Relaxed structures: As2Si3O9

One point defect at a time was put into As2Si3O9: O vacancy (next to 1 As and 1 Si); As vacancy. The perfect cell has 28 atoms. Its lattice was held, and the atoms relaxed.

A neutral O vacancy (next to 1 As and 1 Si) in As2Si3O9 (P63/m), 28-atom cell, relaxed in PBE+D3(BJ) (VASP):
27
Lattice="6.8315 0 0 -3.4158 5.9163 0 0 0 9.3463" pbc="T T T"
As 3.716 1.835 0.298
O 2.536 0.574 0.934
O 2.822 3.213 1.144
O 0.186 1.491 2.019
Si 5.381 1.181 2.135
Si 1.54 0.554 2.226
O 1.848 5.444 2.223
Si 2.978 4.254 2.381
O -2.362 4.913 2.353
O 4.873 1.916 3.517
O 2.338 0.858 3.615
O 2.684 3.547 3.825
As 3.358 2.019 4.561
As 0.029 3.932 4.786
O 0.75 2.498 5.645
O -1.533 3.975 5.721
O 0.863 5.249 5.732
O 1.525 0.403 7.027
O 5.779 1.057 7.036
Si 0.473 1.661 7.021
O 3.087 4.407 7.043
Si 1.809 5.432 7.046
Si -2.13 4.696 7.058
O 0.758 2.564 8.342
O -1.522 4.043 8.429
O 0.965 5.282 8.442
As 0.078 3.945 9.303

A neutral As vacancy in As2Si3O9 (P63/m), 28-atom cell, spin-polarized, relaxed in PBE+D3(BJ) (VASP):
{"group": "P3", "cell": {"a": 6.832, "c": 9.346}, "sites": [["As", "1b", "1/3", "2/3", 0.4986], ["As", "1c", "2/3", "1/3", 0.0119], ["As", "1c", "2/3", "1/3", 0.491], ["O", "3d", 0.0717, 0.8196, 0.2569], ["O", "3d", 0.1243, 0.7039, 0.5991], ["O", "3d", 0.1623, 0.702, 0.8902], ["O", "3d", 0.2553, 0.0883, 0.757], ["O", "3d", 0.4231, 0.1167, 0.1044], ["O", "3d", 0.4331, 0.1064, 0.394], ["Si", "3d", 0.1007, 0.8109, 0.7489], ["Si", "3d", 0.2822, 0.0801, 0.2514]]}
